Relaxed structures: PtTe

In PtTe, one Pt atom in 14 was replaced by Na, V or Ir. All runs used one cell of 28 atoms, in which the atoms and the lattice relaxed.

Na substituting for Pt in PtTe (R-3m), 1 in 14, relaxed in r2SCAN+rVV10:
{"group": "R3", "cell": {"a": 10.6, "c": 20.109}, "sites": [["Na", "3a", 0, 0, 0.1318], ["Pt", "3a", 0, 0, 0.871], ["Pt", "9b", 0.0443, 0.8099, 0.7973], ["Pt", "9b", 0.0451, 0.8083, 0.5368], ["Pt", "9b", 0.1319, 0.4127, 0.8727], ["Pt", "9b", 0.1419, 0.4313, 0.131], ["Te", "3a", 0, 0, 0.4039], ["Te", "3a", 0, 0, 0.5973], ["Te", "9b", 0.0482, 0.8129, 0.2614], ["Te", "9b", 0.0533, 0.7874, 0.0624], ["Te", "9b", 0.1418, 0.4306, 0.4037], ["Te", "9b", 0.1529, 0.428, 0.6]]}

Na substituting for Pt in PtTe (R-3m), 1 in 14, relaxed in rVV10:
{"group": "R3", "cell": {"a": 10.806, "c": 20.578}, "sites": [["Na", "3a", 0, 0, 0.1317], ["Pt", "3a", 0, 0, 0.871], ["Pt", "9b", 0.0445, 0.8098, 0.797], ["Pt", "9b", 0.0451, 0.8084, 0.5368], ["Pt", "9b", 0.1319, 0.413, 0.873], ["Pt", "9b", 0.142, 0.431, 0.1307], ["Te", "3a", 0, 0, 0.4034], ["Te", "3a", 0, 0, 0.5978], ["Te", "9b", 0.0481, 0.813, 0.2618], ["Te", "9b", 0.0528, 0.7885, 0.0622], ["Te", "9b", 0.1417, 0.4305, 0.4033], ["Te", "9b", 0.1531, 0.4281, 0.6005]]}

V substituting for Pt in PtTe (R-3m), 1 in 14, relaxed in r2SCAN+rVV10:
{"group": "R3", "cell": {"a": 10.492, "c": 20.179}, "sites": [["Pt", "3a", 0, 0, 0.8689], ["Pt", "9b", 0.0478, 0.809, 0.5346], ["Pt", "9b", 0.0492, 0.8103, 0.7952], ["Pt", "9b", 0.1403, 0.4264, 0.8672], ["Pt", "9b", 0.1429, 0.4288, 0.1284], ["Te", "3a", 0, 0, 0.3995], ["Te", "3a", 0, 0, 0.5956], ["Te", "9b", 0.0452, 0.8219, 0.0718], ["Te", "9b", 0.0473, 0.8085, 0.2635], ["Te", "9b", 0.1445, 0.4281, 0.4009], ["Te", "9b", 0.1486, 0.4298, 0.5987], ["V", "3a", 0, 0, 0.1552]]}

V substituting for Pt in PtTe (R-3m), 1 in 14, relaxed in rVV10:
{"group": "R3", "cell": {"a": 10.702, "c": 20.6}, "sites": [["Pt", "3a", 0, 0, 0.1308], ["Pt", "9b", 0.047, 0.239, 0.7998], ["Pt", "9b", 0.0474, 0.238, 0.5384], ["Pt", "9b", 0.1424, 0.7146, 0.1317], ["Pt", "9b", 0.1437, 0.716, 0.8716], ["Te", "3a", 0, 0, 0.4038], ["Te", "3a", 0, 0, 0.6008], ["Te", "9b", 0.05, 0.2386, 0.2664], ["Te", "9b", 0.0518, 0.2368, 0.0675], ["Te", "9b", 0.1417, 0.7141, 0.4026], ["Te", "9b", 0.156, 0.7116, 0.5951], ["V", "3a", 0, 0, 0.8446]]}

Ir substituting for Pt in PtTe (R-3m), 1 in 14, relaxed in r2SCAN+rVV10:
{"group": "R3", "cell": {"a": 10.472, "c": 20.247}, "sites": [["Ir", "3a", 0, 0, 0.87], ["Pt", "3a", 0, 0, 0.1295], ["Pt", "9b", 0.0478, 0.2404, 0.7966], ["Pt", "9b", 0.048, 0.2381, 0.537], ["Pt", "9b", 0.1423, 0.7137, 0.1303], ["Pt", "9b", 0.1432, 0.7147, 0.8699], ["Te", "3a", 0, 0, 0.4022], ["Te", "3a", 0, 0, 0.5982], ["Te", "9b", 0.0482, 0.2384, 0.2646], ["Te", "9b", 0.0499, 0.2379, 0.0682], ["Te", "9b", 0.1438, 0.7142, 0.4033], ["Te", "9b", 0.1472, 0.7127, 0.5968]]}

Ir substituting for Pt in PtTe (R-3m), 1 in 14, relaxed in rVV10:
{"group": "R3", "cell": {"a": 10.688, "c": 20.708}, "sites": [["Ir", "3a", 0, 0, 0.8706], ["Pt", "3a", 0, 0, 0.1293], ["Pt", "9b", 0.0478, 0.238, 0.537], ["Pt", "9b", 0.0478, 0.2398, 0.7966], ["Pt", "9b", 0.1422, 0.7136, 0.1301], ["Pt", "9b", 0.1433, 0.7147, 0.87], ["Te", "3a", 0, 0, 0.4019], ["Te", "3a", 0, 0, 0.5985], ["Te", "9b", 0.0483, 0.2384, 0.2649], ["Te", "9b", 0.0497, 0.238, 0.0681], ["Te", "9b", 0.1438, 0.7143, 0.4028], ["Te", "9b", 0.1471, 0.7128, 0.597]]}
